Relaxed structures: MoO2Cl2

Sheets with different numbers of (100) layers were taken from layered MoO2Cl2, stacked as in the bulk. Indices refer to the conventional cell of the ordered crystal (Pmc21). Each sheet stands free in vacuum, and its atoms and in-plane lattice relaxed.

MoO2Cl2 (Pmc21), relaxed in r2SCAN+rVV10:
{"group": "Pmc2_1", "cell": {"a": 7.896, "b": 3.923, "c": 7.71}, "sites": [["Cl", "4c", 0.2833, 0.0274, 0.9557], ["Mo", "2a", 0, 0.0654, 0.5009], ["O", "2a", 0, 0.0104, 0.7234], ["O", "2a", 0, 0.4993, 0.9793]]}

MoO2Cl2 (Pmc21), relaxed in rVV10:
{"group": "Pmc2_1", "cell": {"a": 7.86, "b": 3.961, "c": 7.79}, "sites": [["Cl", "4c", 0.2883, 0.0272, 0.9557], ["Mo", "2a", 0, 0.0644, 0.5006], ["O", "2a", 0, 0.0098, 0.7237], ["O", "2a", 0, 0.4985, 0.9792]]}

A sheet of MoO2Cl2 (Pmc21), 1 layer, relaxed in r2SCAN+rVV10:
10
Lattice="7.7185 0 0 0 3.9278 0 0 0 17.5314" pbc="T T F"
Cl 4.201 0.109 6.53
Cl 0.342 3.819 6.53
O 5.996 0.041 8.766
Mo 7.711 0.256 8.766
O 0.159 1.963 8.766
O 4.018 1.965 8.766
Mo 3.852 3.672 8.766
O 2.137 3.887 8.766
Cl 4.201 0.109 11.002
Cl 0.342 3.819 11.002

A sheet of MoO2Cl2 (Pmc21), 1 layer, relaxed in rVV10:
10
Lattice="7.8009 0 0 0 3.9674 0 0 0 17.5314" pbc="T T F"
Cl 4.245 0.109 6.501
Cl 0.344 3.859 6.501
O 6.058 0.039 8.766
Mo 7.796 0.254 8.766
O 0.162 1.985 8.766
O 4.063 1.982 8.766
Mo 3.896 3.713 8.766
O 2.158 3.929 8.766
Cl 4.245 0.109 11.031
Cl 0.344 3.859 11.031

A sheet of MoO2Cl2 (Pmc21), 2 layers, relaxed in r2SCAN+rVV10:
20
Lattice="7.7144 0 0 0 3.9255 0 0 0 25.3911" pbc="T T F"
Cl 4.198 0.108 6.514
Cl 0.341 3.818 6.514
Mo 7.707 0.256 8.75
Mo 3.85 3.67 8.75
O 5.992 0.041 8.751
O 0.159 1.964 8.751
O 4.017 1.962 8.751
O 2.135 3.885 8.751
Cl 4.2 0.109 10.987
Cl 0.342 3.817 10.987
Cl 4.2 0.109 14.405
Cl 0.342 3.817 14.405
O 5.992 0.041 16.64
Mo 7.707 0.256 16.641
O 0.159 1.964 16.64
O 4.017 1.962 16.64
Mo 3.85 3.67 16.641
O 2.135 3.885 16.64
Cl 4.198 0.108 18.877
Cl 0.341 3.818 18.877

A sheet of MoO2Cl2 (Pmc21), 2 layers, relaxed in rVV10:
20
Lattice="7.7958 0 0 0 3.9644 0 0 0 25.3911" pbc="T T F"
Cl 4.242 0.107 6.5
Cl 0.344 3.857 6.5
O 6.053 0.039 8.766
Mo 7.791 0.255 8.765
O 0.162 1.986 8.766
O 4.06 1.979 8.766
Mo 3.893 3.71 8.765
O 2.155 3.926 8.766
Cl 4.244 0.11 11.03
Cl 0.346 3.855 11.03
Cl 4.244 0.11 14.361
Cl 0.346 3.855 14.361
O 6.053 0.039 16.625
Mo 7.791 0.255 16.626
O 0.162 1.986 16.625
O 4.06 1.979 16.625
Mo 3.893 3.71 16.626
O 2.155 3.926 16.625
Cl 4.242 0.107 18.891
Cl 0.344 3.857 18.891
